Relaxed structures: AgInSe2

Films of AgInSe2 with (11-20) faces were cut to different thicknesses. Each has the bulk's composition, and bare surfaces. The in-plane lattice was held at the bulk's, and all atoms relaxed.

The (11-20) surface of AgInSe2 (R-3m), 3.9 Å film, relaxed in r2SCAN (VASP):
8
Lattice="7.0141 0.0493 0 -2.2873 6.4761 0 0 0 14.9709" pbc="T T F"
Se 1.905 1.423 5.833
Se 2.822 5.103 5.833
Ag 0 0 6.381
In 3.507 0.025 7.317
In 2.363 3.263 7.654
Ag -1.144 3.238 8.589
Se 3.966 1.865 9.138
Se 0.761 4.661 9.138

The (11-20) surface of AgInSe2 (R-3m), 3.9 Å film, relaxed in PBEsol (VASP):
8
Lattice="6.8337 0.0001 0 -2.2736 6.4375 0 0 0 14.9709" pbc="T T F"
Se 1.871 1.441 5.793
Se 2.689 4.997 5.793
Ag 0 0 6.28
In 3.417 0 7.284
In 2.28 3.219 7.687
Ag -1.137 3.219 8.691
Se 3.826 1.778 9.177
Se 0.734 4.659 9.177

The (11-20) surface of AgInSe2 (R-3m), 5.9 Å film, relaxed in r2SCAN (VASP):
12
Lattice="7.0141 0.0493 0 -2.2873 6.4761 0 0 0 16.9417" pbc="T T F"
Se 1.413 1.533 6.473
Se 3.314 4.992 6.473
Ag -1.144 3.238 6.588
In 3.507 0.025 6.727
Ag 0 0 8.471
Se 4.709 1.817 8.471
In 2.363 3.263 8.471
Se 0.018 4.708 8.471
In 3.507 0.025 10.215
Ag -1.144 3.238 10.354
Se 1.413 1.533 10.469
Se 3.314 4.992 10.469

The (11-20) surface of AgInSe2 (R-3m), 5.9 Å film, relaxed in PBEsol (VASP):
12
Lattice="6.8337 0.0001 0 -2.2736 6.4375 0 0 0 16.9417" pbc="T T F"
In 3.417 0 6.631
Se 1.021 1.61 6.6
Ag -1.137 3.219 6.571
Se 3.539 4.828 6.6
Ag 0 0 8.471
Se 4.522 1.683 8.471
In 2.28 3.219 8.471
Se 0.038 4.754 8.471
In 3.417 0 10.311
Se 1.021 1.61 10.341
Se 3.539 4.828 10.341
Ag -1.137 3.219 10.37

The (11-20) surface of AgInSe2 (R-3m), 7.9 Å film, relaxed in r2SCAN (VASP):
16
Lattice="7.0141 0.0493 0 -2.2873 6.4761 0 0 0 18.9126" pbc="T T F"
Se 1.907 1.424 3.881
Se 2.82 5.101 3.881
Ag 0 0 4.414
In 3.507 0.025 5.366
In 2.363 3.263 5.705
Ag -1.144 3.238 6.632
Se 3.967 1.864 7.188
Se 0.76 4.661 7.188
Se 1.903 1.423 11.725
Se 2.823 5.102 11.725
Ag 0 0 12.28
In 3.507 0.025 13.208
In 2.363 3.263 13.547
Ag -1.144 3.238 14.498
Se 3.964 1.863 15.032
Se 0.763 4.662 15.032

The (11-20) surface of AgInSe2 (R-3m), 7.9 Å film, relaxed in PBEsol (VASP):
16
Lattice="6.8337 0.0001 0 -2.2736 6.4375 0 0 0 18.9126" pbc="T T F"
Se 1.872 1.44 3.75
Se 2.688 4.998 3.75
Ag 0 0 4.234
In 3.417 0 5.242
In 2.28 3.219 5.643
Ag -1.137 3.219 6.647
Se 3.825 1.779 7.135
Se 0.735 4.659 7.135
Se 1.872 1.44 11.777
Se 2.688 4.998 11.777
Ag 0 0 12.265
In 3.417 0 13.27
In 2.28 3.219 13.67
Ag -1.137 3.219 14.679
Se 3.825 1.779 15.163
Se 0.735 4.659 15.163

The (11-20) surface of AgInSe2 (R-3m), 9.9 Å film, relaxed in r2SCAN (VASP):
20
Lattice="7.0141 0.0493 0 -2.2873 6.4761 0 0 0 20.8834" pbc="T T F"
Se 1.441 1.559 6.381
Se 3.286 4.966 6.381
Ag -1.144 3.238 6.663
In 3.507 0.025 6.791
Ag 0 0 8.086
In 2.363 3.263 8.343
Se 4.697 1.763 8.469
Se 0.029 4.762 8.469
In 3.507 0.025 10.442
Se 1.356 1.6 10.442
Ag -1.144 3.238 10.442
Se 3.371 4.925 10.442
Se 4.697 1.763 12.414
Se 0.029 4.762 12.414
In 2.363 3.263 12.541
Ag 0 0 12.797
In 3.507 0.025 14.093
Ag -1.144 3.238 14.221
Se 1.441 1.559 14.503
Se 3.286 4.966 14.503

The (11-20) surface of AgInSe2 (R-3m), 9.9 Å film, relaxed in PBEsol (VASP):
20
Lattice="6.8337 0.0001 0 -2.2736 6.4375 0 0 0 20.8834" pbc="T T F"
Se 1.174 1.564 6.514
Se 3.386 4.874 6.514
Ag -1.137 3.219 6.624
In 3.417 0 6.745
Ag 0 0 8.353
In 2.28 3.219 8.361
Se 4.574 1.692 8.485
Se -0.014 4.746 8.485
In 3.417 0 10.442
Se 1.164 1.597 10.442
Ag -1.137 3.219 10.442
Se 3.396 4.841 10.442
Se 4.574 1.692 12.399
Se -0.014 4.746 12.399
Ag 0 0 12.53
In 2.28 3.219 12.522
In 3.417 0 14.138
Ag -1.137 3.219 14.259
Se 1.174 1.564 14.369
Se 3.386 4.874 14.369
